Magnetic moments of K2Fe3ZrF12 (R-3m)

The starting structure is that of Cs2Cu3ZrF12 (R-3m), with Cu replaced by Fe, and Cs replaced by K.

VASP relaxed the atoms and the lattice in PBE+U, with PBE PAW potentials (F, K_sv, Fe_pv, Zr_sv), a 520 eV cutoff, Gaussian smearing of 0.05 eV, U = 5.3 eV on Fe d and 4×4×4 k-points along the computed cell's own vectors. r2SCAN was run once at that geometry, with no U, from the same starting spins. The spins are collinear and spin–orbit coupling is left out, so no moment has an orbital part. An atom's moment is the part within a sphere round it, so the atoms' moments needn't add up to the cell's. In a test, such moments on V to Ni lay typically 0.2 to 0.4 μB from measured ordered moments. In a test, a search of spin orders like the one below ended with antiparallel spins for three in four known antiferromagnets, and with parallel ones for seven in eight ferromagnets.

Computing times, on virtual CPUs of a shared server
Method | k-points | Work | Runs | Total CPU time
PBE+U (VASP) | 4×4×4 | 1 cell of 18 atoms, relaxed | 6 | 11 h
r2SCAN (VASP) | 4×4×4 | 1 cell of 18 atoms, fixed geometry | 1 | 4.1 h
A total includes any relaxation, mostly from another method's geometry, and further runs for band edges, spin states, other properties or references, whose cells and meshes can differ.

The PBE+U formation energy is against the pure elements, each relaxed by the same method but with no U on Fe. It includes the fitted corrections of Wang et al. (2021) that the Materials Project uses: −0.462 eV for each F and −2.256 eV for each Fe. In a test on known compounds, such values lay typically 0.05 eV per atom from measured enthalpies, and over 0.18 in one case of ten. It doesn't show whether the crystal is stable against other compounds.

The crystal is trigonal (R-3m). Its 18-atom cell in fractional coordinates:
a, b, c = 7.913, 7.913, 7.913 Å; α, β, γ = 56.2°, 56.2°, 56.2°
F 0.4296 0.4296 0.8153
F 0.8153 0.4296 0.4296
F 0.4296 0.8153 0.4296
F 0.5704 0.1847 0.5704
F 0.5704 0.5704 0.1847
F 0.1847 0.5704 0.5704
F 0.588 0.1711 0.1711
F 0.1711 0.1711 0.588
F 0.1711 0.588 0.1711
F 0.8289 0.412 0.8289
F 0.412 0.8289 0.8289
F 0.8289 0.8289 0.412
K 0.9131 0.9131 0.9131
K 0.0869 0.0869 0.0869
Fe 0 0.5 0.5
Fe 0.5 0 0.5
Fe 0.5 0.5 0
Zr 0.5 0.5 0.5

Spin moments in μB, in the same order of atoms:
PBE+U: −0.01 0.01 0.01 0.01 −0.01 0.01 0.00 0.04 0.00 0.00 0.00 0.04 0.00 0.00 3.78 3.78 −3.78 0.00
r2SCAN: −0.02 0.02 0.02 0.02 −0.02 0.02 0.00 0.07 0.00 0.00 0.00 0.07 0.00 0.00 3.70 3.70 −3.69 0.01

Property | Method and value
Net spin moment of the 18-atom cell | PBE+U gives 4.00 μB, r2SCAN gives 3.99 μB
Formation energy | PBE+U gives −3.110 eV/atom
Volume | PBE+U gives 17.75 Å³ per atom

In PBE+U the state given has antiparallel spins that don't cancel, and a gap at the computed k-points. Its spins started with sizes of 5 μB on Fe. The crystal was first relaxed from a start with parallel spins, and one other pattern of signs was then tried at that geometry. That lay 6 meV per atom of Fe below the first state, so it was relaxed in its turn and is the one given. The first had parallel spins, with a net moment of 12.00 μB for this cell. So small a difference leaves the true order open. The relaxation kept the symmetry of the atoms and their starting spins. Any distortions of under 0.02 Å were then averaged out.